Relaxed structures: Ti2Nb3CN4

In Ti2Nb3CN4, every Ti atom was replaced by V, Zr or Hf. Each began in the structure of Ti2Nb3CN4, and the atoms and the lattice relaxed within its symmetry.

Ti2Nb3CN4 (Immm), relaxed in PBE (SIESTA):
{"group": "Immm", "cell": {"a": 3.084, "b": 4.366, "c": 15.616}, "sites": [["C", "2a", 0, 0, 0], ["N", "4i", 0, 0, 0.1933], ["N", "4i", 0, 0, 0.3983], ["Nb", "2d", 0, 0.5, 0], ["Nb", "4j", 0, 0.5, 0.2042], ["Ti", "4j", 0, 0.5, 0.4049]]}

V2Nb3CN4 (Immm), relaxed in PBE (SIESTA):
{"group": "Immm", "cell": {"a": 3.05, "b": 4.324, "c": 15.486}, "sites": [["C", "2a", 0, 0, 0], ["N", "4i", 0, 0, 0.1902], ["N", "4i", 0, 0, 0.3981], ["Nb", "2d", 0, 0.5, 0], ["Nb", "4j", 0, 0.5, 0.2046], ["V", "4j", 0, 0.5, 0.4131]]}

Zr2Nb3CN4 (Immm), unstable to distortion according to a learned potential, relaxed in PBEsol (GPAW):
{"group": "Immm", "cell": {"a": 3.157, "b": 4.439, "c": 15.824}, "sites": [["C", "2a", 0, 0, 0], ["N", "4i", 0, 0, 0.202], ["N", "4i", 0, 0, 0.3989], ["Nb", "2d", 0, 0.5, 0], ["Nb", "4j", 0, 0.5, 0.203], ["Zr", "4j", 0, 0.5, 0.3992]]}

Zr2Nb3CN4 (Immm), unstable to distortion according to a learned potential, relaxed in PBE (SIESTA):
{"group": "Immm", "cell": {"a": 3.198, "b": 4.488, "c": 16.073}, "sites": [["C", "2a", 0, 0, 0], ["N", "4i", 0, 0, 0.201], ["N", "4i", 0, 0, 0.3983], ["Nb", "2d", 0, 0.5, 0], ["Nb", "4j", 0, 0.5, 0.2041], ["Zr", "4j", 0, 0.5, 0.4001]]}

Hf2Nb3CN4 (Immm), unstable to distortion according to a learned potential, relaxed in PBEsol (GPAW):
{"group": "Immm", "cell": {"a": 3.143, "b": 4.419, "c": 15.844}, "sites": [["C", "2a", 0, 0, 0], ["Hf", "4j", 0, 0.5, 0.4003], ["N", "4i", 0, 0, 0.1991], ["N", "4i", 0, 0, 0.3979], ["Nb", "2d", 0, 0.5, 0], ["Nb", "4j", 0, 0.5, 0.2046]]}

Hf2Nb3CN4 (Immm), unstable to distortion according to a learned potential, relaxed in PBE (SIESTA):
{"group": "Immm", "cell": {"a": 3.178, "b": 4.458, "c": 16.103}, "sites": [["C", "2a", 0, 0, 0], ["Hf", "4j", 0, 0.5, 0.4012], ["N", "4i", 0, 0, 0.1974], ["N", "4i", 0, 0, 0.3971], ["Nb", "2d", 0, 0.5, 0], ["Nb", "4j", 0, 0.5, 0.206]]}

Zr2Nb3CN4 (Immm), held on the lattice of Ti2Nb3CN4, relaxed in PBEsol (GPAW):
{"group": "Immm", "cell": {"a": 3.047, "b": 4.319, "c": 15.387}, "sites": [["C", "2a", 0, 0, 0], ["N", "4i", 0, 0, 0.2026], ["N", "4i", 0, 0, 0.3996], ["Nb", "2d", 0, 0.5, 0], ["Nb", "4j", 0, 0.5, 0.2015], ["Zr", "4j", 0, 0.5, 0.3986]]}

Zr2Nb3CN4 (Immm), held on the lattice of Ti2Nb3CN4, relaxed in PBE (SIESTA):
{"group": "Immm", "cell": {"a": 3.084, "b": 4.366, "c": 15.616}, "sites": [["C", "2a", 0, 0, 0], ["N", "4i", 0, 0, 0.2016], ["N", "4i", 0, 0, 0.399], ["Nb", "2d", 0, 0.5, 0], ["Nb", "4j", 0, 0.5, 0.2025], ["Zr", "4j", 0, 0.5, 0.3995]]}
